Relaxed structures: Gd2Zr2O7

In Gd2Zr2O7, one O atom in 28 (next to 4 Gd) was replaced by N, P or Cl. All runs used one cell of 44 atoms, in which the atoms and the lattice relaxed.

Gd2Zr2O7 (Fd-3m), spin-polarized, relaxed in PBEsol:
{"group": "Fd-3m", "origin": 2, "cell": {"a": 10.506}, "sites": [["Gd", "16d", 0, 0, 0.5], ["O", "8b", 0.125, 0.125, 0.625], ["O", "48f", 0.0889, 0.375, 0.375], ["Zr", "16c", 0, 0, 0]]}

Gd2Zr2O7 (Fd-3m), spin-polarized, relaxed in r2SCAN:
{"group": "Fd-3m", "origin": 2, "cell": {"a": 10.572}, "sites": [["Gd", "16d", 0, 0, 0.5], ["O", "8b", 0.125, 0.125, 0.625], ["O", "48f", 0.0879, 0.375, 0.375], ["Zr", "16c", 0, 0, 0]]}

N substituting for O (next to 4 Gd) in Gd2Zr2O7 (Fd-3m), 1 in 28, spin-polarized, relaxed in PBEsol:
{"group": "P-4m2", "cell": {"a": 7.431, "c": 10.511}, "sites": [["Gd", "4j", 0, 0.2489, 0.6254], ["Gd", "4k", 0.2509, 0.5, 0.8745], ["N", "1b", 0.5, 0.5, 0], ["O", "1d", 0, 0, 0.5], ["O", "2e", 0, 0, 0.2157], ["O", "2f", 0.5, 0.5, 0.2886], ["O", "2g", 0, 0.5, 0.0379], ["O", "2g", 0, 0.5, 0.4654], ["O", "2g", 0, 0.5, 0.7522], ["O", "4h", 0.2125, 0.2125, 0], ["O", "4i", 0.2854, 0.2854, 0.5], ["O", "8l", 0.2143, 0.2858, 0.2504], ["Zr", "4j", 0, 0.2501, 0.1253], ["Zr", "4k", 0.2495, 0.5, 0.3755]]}

N substituting for O (next to 4 Gd) in Gd2Zr2O7 (Fd-3m), 1 in 28, spin-polarized, relaxed in r2SCAN:
{"group": "P-4m2", "cell": {"a": 7.481, "c": 10.599}, "sites": [["Gd", "4j", 0, 0.2492, 0.6242], ["Gd", "4k", 0.2485, 0.5, 0.8724], ["N", "1b", 0.5, 0.5, 0], ["O", "1d", 0, 0, 0.5], ["O", "2e", 0, 0, 0.2129], ["O", "2f", 0.5, 0.5, 0.2935], ["O", "2g", 0, 0.5, 0.0358], ["O", "2g", 0, 0.5, 0.4649], ["O", "2g", 0, 0.5, 0.7486], ["O", "4h", 0.2119, 0.2119, 0], ["O", "4i", 0.2851, 0.2851, 0.5], ["O", "8l", 0.2127, 0.2882, 0.25], ["Zr", "4j", 0, 0.2505, 0.1248], ["Zr", "4k", 0.2492, 0.5, 0.376]]}

P substituting for O (next to 4 Gd) in Gd2Zr2O7 (Fd-3m), 1 in 28, spin-polarized, relaxed in PBEsol:
44
Lattice="-5.3024 0.0491 5.3431 -5.328 -0.0379 -5.3687 0.0111 -10.7825 -0.0869" pbc="T T T"
O -5.221 -8.389 -5.271
Zr -3.949 -9.571 -4.062
Zr -6.574 -1.356 -3.975
Gd -6.498 -6.942 -3.882
O -5.893 -3.108 -3.106
O -5.128 -0.186 -2.962
O -5.02 -8.26 -2.656
P -2.868 -2.755 -2.685
O -7.875 -0.269 -2.679
O -7.91 -8.113 -2.592
O -2.539 -6.522 -2.566
O -2.694 -9.833 -2.514
O -5.507 -5.732 -2.118
Gd -1.568 -4.758 -1.567
Zr -6.693 -4.177 -1.559
Gd -6.652 -9.499 -1.33
Zr -1.218 -9.119 -1.302
Zr -4.071 -6.958 -1.295
Gd -9.146 -6.835 -1.224
Gd -3.573 -0.783 -1.087
O -8.036 -2.717 -0.762
O -3.325 -5.281 -0.254
O -5.426 -3.193 -0.218
O -1.858 -10.666 -0.077
O -2.611 -8.011 -0.124
O -0.1 -5.497 -0.091
O -7.703 -5.415 -0.053
O -5.203 -10.72 0.031
O -5.314 -7.883 0.054
O -8.283 -0.053 0.054
O -7.926 -8.144 0.277
O -2.837 -2.374 0.61
Gd -9.54 -3.79 0.675
Gd -6.554 -1.596 0.805
Zr -6.628 -6.752 1.182
Zr -4.035 -3.939 1.199
Gd -4.039 -9.244 1.505
O -5.603 -5.148 1.941
O -4.939 -2.423 2.414
O -2.836 -5.016 2.574
O -5.464 -7.828 2.7
O -5.16 -10.399 3.192
Zr -4.036 -1.197 3.805
O -5.259 -1.974 5.255

P substituting for O (next to 4 Gd) in Gd2Zr2O7 (Fd-3m), 1 in 28, spin-polarized, relaxed in r2SCAN:
44
Lattice="-5.3333 0.046 5.3793 -5.3597 -0.0331 -5.4057 0.0128 -10.8455 -0.079" pbc="T T T"
O -5.254 -8.459 -5.303
Zr -3.961 -9.62 -4.074
Zr -6.619 -1.365 -4.004
Gd -6.532 -6.982 -3.911
O -5.943 -3.109 -3.115
O -5.167 -0.176 -3.001
O -5.034 -8.301 -2.664
P -2.861 -2.767 -2.707
O -7.92 -0.292 -2.688
O -7.961 -8.16 -2.614
O -2.578 -6.51 -2.592
O -2.7 -9.912 -2.528
O -5.532 -5.749 -2.143
Gd -1.571 -4.772 -1.559
Zr -6.725 -4.192 -1.567
Gd -6.693 -9.556 -1.344
Zr -1.222 -9.199 -1.3
Zr -4.094 -6.98 -1.301
Gd -9.2 -6.873 -1.23
Gd -3.603 -0.806 -1.092
O -8.083 -2.733 -0.766
O -2.624 -8.056 -0.153
O -3.335 -5.315 -0.232
O -5.452 -3.206 -0.213
O -1.892 -10.733 -0.06
O -0.092 -5.536 -0.082
O -7.735 -5.448 -0.055
O -5.235 -10.771 0.031
O -5.342 -7.893 0.061
O -8.337 -0.046 0.053
O -7.972 -8.185 0.297
O -2.848 -2.403 0.613
Gd -9.592 -3.817 0.693
Gd -6.586 -1.594 0.813
Zr -6.674 -6.783 1.207
Zr -4.055 -3.965 1.218
Gd -4.074 -9.292 1.51
O -5.623 -5.187 1.97
O -4.954 -2.44 2.435
O -2.85 -5.036 2.605
O -5.526 -7.883 2.731
O -5.185 -10.474 3.213
Zr -4.063 -1.214 3.838
O -5.294 -2.004 5.291

Cl substituting for O (next to 4 Gd) in Gd2Zr2O7 (Fd-3m), 1 in 28, spin-polarized, relaxed in PBEsol:
44
Lattice="-5.3637 -0.0447 5.3425 -5.3338 0.0436 -5.3126 -0.0011 -10.7137 0.0883" pbc="T T T"
O -5.368 -5.487 -5.119
Gd -4.205 -4.163 -3.807
Gd -6.711 -6.72 -3.683
O -5.261 -0.016 -3.49
O -2.799 -10.025 -2.671
O -5.594 -2.603 -2.603
O -5.111 -8.065 -2.515
O -2.809 -5.694 -2.443
O -8.074 -5.117 -2.369
O -5.41 -5.362 -2.229
Gd -4.182 -0.811 -1.758
Zr -9.233 -1.263 -1.306
Zr -4.078 -6.818 -1.184
Zr -6.672 -3.982 -1.233
Gd -6.85 -9.055 -0.958
Gd -1.489 -4.4 -0.946
O -7.616 -2.28 -0.552
O -2.919 -8.299 -0.383
O -2.256 -0.221 -0.188
O -8.579 -10.346 -0.148
O -5.316 -10.568 -0.038
O -10.519 -2.39 -0.048
O -0.205 -8.371 0.053
O -5.596 -7.322 0.058
O -5.2 -3.39 0.076
O -3.041 -5.636 0.237
O -7.611 -4.948 0.352
O -8.203 -7.752 0.471
O -2.369 -3.133 0.723
Gd -6.067 -1.535 1.108
Zr -1.283 -1.492 1.2
Zr -9.47 -9.209 1.309
Gd -3.695 -9.67 1.384
Zr -6.83 -6.494 1.476
Zr -3.951 -4.208 1.526
O -5.448 -5.306 2.544
O -4.541 -2.538 2.486
O -2.573 -0.484 2.521
O -2.803 -8.125 2.775
O -6.002 -7.933 2.787
Cl -7.77 -2.586 2.776
O -5.32 -10.723 3.049
Zr -6.72 -9.456 3.975
Gd -4.302 -6.845 3.966

Cl substituting for O (next to 4 Gd) in Gd2Zr2O7 (Fd-3m), 1 in 28, spin-polarized, relaxed in r2SCAN:
44
Lattice="-5.3645 -0.0708 5.351 -5.349 0.0722 -5.3354 0.0018 -10.7227 0.1435" pbc="T T T"
O -5.383 -5.452 -5.116
Gd -6.76 -6.781 -3.783
Gd -4.215 -4.183 -3.76
O -5.271 0.026 -3.444
O -5.6 -2.6 -2.622
O -5.209 -8.085 -2.486
O -2.797 -5.583 -2.426
O -8.106 -5.082 -2.4
O -5.421 -5.38 -2.221
Gd -4.198 -0.845 -1.754
Zr -9.28 -1.238 -1.302
Zr -4.049 -6.842 -1.231
Zr -6.707 -4.02 -1.209
Gd -6.851 -9.104 -1
Gd -1.463 -4.343 -0.912
O -7.675 -2.319 -0.553
O -2.854 -8.245 -0.209
O -2.284 -0.187 -0.166
O -5.335 -10.592 0.014
O -8.561 -10.391 -0.047
O -0.149 -8.388 0.109
O -5.557 -7.365 0.088
O -5.227 -3.335 0.075
O -3.048 -5.6 0.22
O -7.617 -5.043 0.34
O -8.184 -7.787 0.388
O -2.399 -3.091 0.749
Gd -6.129 -1.503 1.121
Zr -1.306 -1.438 1.219
Zr -9.401 -9.179 1.417
Gd -3.795 -9.616 1.485
Zr -6.848 -6.625 1.548
Zr -3.988 -4.207 1.523
O -4.578 -2.526 2.484
O -5.458 -5.328 2.563
O -2.593 -0.418 2.563
O -8.126 -10.232 2.718
O -2.788 -8.126 2.811
O -5.81 -8.016 2.789
Cl -7.774 -2.622 2.779
O -5.345 -10.744 3.125
Zr -6.754 -9.414 4.023
Gd -4.218 -6.821 4.015
O -5.245 -2.434 5.259
